Relaxed structures: H2TeO4

Biaxial strain was applied to H2TeO4 in the (001) plane. Positive strain is tensile. The atoms and the rest of the lattice relaxed, so that the only stress is the imposed one.

H2TeO4 (P212121), -0.75% biaxial strain in the (001) plane, relaxed in r2SCAN+D3(BJ) (VASP):
{"group": "P2_12_12_1", "cell": {"a": 4.611, "b": 7.634, "c": 8.645}, "sites": [["H", "4a", 0.2122, 0.9612, 0.8989], ["H", "4a", 0.2495, 0.6873, 0.8056], ["O", "4a", 0.0137, 0.3016, 0.9694], ["O", "4a", 0.0404, 0.1539, 0.2706], ["O", "4a", 0.0458, 0.9275, 0.9641], ["O", "4a", 0.1262, 0.5828, 0.8322], ["Te", "4a", 0.1301, 0.5944, 0.4096]]}

H2TeO4 (P212121), -0.75% biaxial strain in the (001) plane, relaxed in rev-vdW-DF2 (VASP):
{"group": "P2_12_12_1", "cell": {"a": 4.632, "b": 7.751, "c": 8.776}, "sites": [["H", "4a", 0.2141, 0.9615, 0.9011], ["H", "4a", 0.2482, 0.314, 0.3033], ["O", "4a", 0.0069, 0.3039, 0.9688], ["O", "4a", 0.0406, 0.1558, 0.2718], ["O", "4a", 0.0465, 0.9259, 0.9655], ["O", "4a", 0.125, 0.5823, 0.8298], ["Te", "4a", 0.1294, 0.5945, 0.4083]]}

H2TeO4 (P212121), -1.5% biaxial strain in the (001) plane, relaxed in r2SCAN+D3(BJ) (VASP):
{"group": "P2_12_12_1", "cell": {"a": 4.576, "b": 7.576, "c": 8.734}, "sites": [["H", "4a", 0.2065, 0.9594, 0.8984], ["H", "4a", 0.2465, 0.6874, 0.8014], ["O", "4a", 0.0105, 0.302, 0.9694], ["O", "4a", 0.0422, 0.9249, 0.965], ["O", "4a", 0.0439, 0.1539, 0.2683], ["O", "4a", 0.1225, 0.5824, 0.8298], ["Te", "4a", 0.1309, 0.5937, 0.4092]]}

H2TeO4 (P212121), -1.5% biaxial strain in the (001) plane, relaxed in rev-vdW-DF2 (VASP):
{"group": "P2_12_12_1", "cell": {"a": 4.597, "b": 7.693, "c": 8.877}, "sites": [["H", "4a", 0.2079, 0.9595, 0.9003], ["H", "4a", 0.2488, 0.6859, 0.7991], ["O", "4a", 0.0045, 0.3041, 0.9688], ["O", "4a", 0.043, 0.9229, 0.9664], ["O", "4a", 0.0449, 0.1556, 0.2691], ["O", "4a", 0.1215, 0.5817, 0.8274], ["Te", "4a", 0.1296, 0.5937, 0.4081]]}

H2TeO4 (P212121), -2.25% biaxial strain in the (001) plane, relaxed in r2SCAN+D3(BJ) (VASP):
{"group": "P2_12_12_1", "cell": {"a": 4.541, "b": 7.518, "c": 8.781}, "sites": [["H", "4a", 0.2054, 0.9588, 0.9], ["H", "4a", 0.2435, 0.6886, 0.7992], ["O", "4a", 0.0047, 0.3035, 0.9704], ["O", "4a", 0.0393, 0.9233, 0.9654], ["O", "4a", 0.0422, 0.1541, 0.2679], ["O", "4a", 0.1175, 0.5836, 0.8287], ["Te", "4a", 0.1338, 0.593, 0.4086]]}

H2TeO4 (P212121), -2.25% biaxial strain in the (001) plane, relaxed in rev-vdW-DF2 (VASP):
{"group": "P2_12_12_1", "cell": {"a": 4.562, "b": 7.634, "c": 8.919}, "sites": [["H", "4a", 0.2076, 0.9594, 0.9022], ["H", "4a", 0.2456, 0.6874, 0.7974], ["O", "4a", 0.002, 0.8057, 0.5301], ["O", "4a", 0.0397, 0.9217, 0.9663], ["O", "4a", 0.0417, 0.1559, 0.2689], ["O", "4a", 0.116, 0.5835, 0.8271], ["Te", "4a", 0.1331, 0.593, 0.4076]]}

H2TeO4 (P212121), -2.25% biaxial strain in the (001) plane, other dimensions held, relaxed in r2SCAN+D3(BJ) (VASP):
{"group": "P2_12_12_1", "cell": {"a": 4.541, "b": 7.518, "c": 8.588}, "sites": [["H", "4a", 0.2111, 0.9579, 0.9013], ["H", "4a", 0.2421, 0.6912, 0.8016], ["O", "4a", 0.0008, 0.304, 0.9702], ["O", "4a", 0.0364, 0.1535, 0.2731], ["O", "4a", 0.0412, 0.9228, 0.966], ["O", "4a", 0.1146, 0.5856, 0.8278], ["Te", "4a", 0.1375, 0.5924, 0.4078]]}

H2TeO4 (P212121), -2.25% biaxial strain in the (001) plane, other dimensions held, relaxed in rev-vdW-DF2 (VASP):
{"group": "P2_12_12_1", "cell": {"a": 4.562, "b": 7.634, "c": 8.707}, "sites": [["H", "4a", 0.2139, 0.9585, 0.904], ["H", "4a", 0.2443, 0.6903, 0.8], ["O", "4a", 0.007, 0.8066, 0.53], ["O", "4a", 0.0347, 0.1555, 0.2748], ["O", "4a", 0.0416, 0.9214, 0.967], ["O", "4a", 0.1127, 0.5858, 0.8259], ["Te", "4a", 0.1376, 0.5925, 0.4065]]}
